Relaxed structures: As2PBr

In As2PBr, every Br atom was replaced by Cl or I. Each began in the structure of As2PBr, and the atoms and the lattice relaxed within its symmetry.

As2PCl (P3m1), held on the lattice of As2PBr, relaxed in PBE+D3(BJ) (VASP):
{"group": "P3m1", "cell": {"a": 3.698, "c": 21.555}, "sites": [["As", "1a", 0, 0, 0.1533], ["As", "1a", 0, 0, 0.885], ["As", "1b", "1/3", "2/3", 0.3063], ["As", "1b", "1/3", "2/3", 0.5183], ["As", "1c", "2/3", "1/3", 0.4558], ["As", "1c", "2/3", "1/3", 0.6675], ["Cl", "1b", "1/3", "2/3", 0.065], ["Cl", "1b", "1/3", "2/3", 0.8149], ["Cl", "1c", "2/3", "1/3", 0.9492], ["P", "1a", 0, 0, 0.3633], ["P", "1a", 0, 0, 0.6104], ["P", "1c", "2/3", "1/3", 0.2109]]}
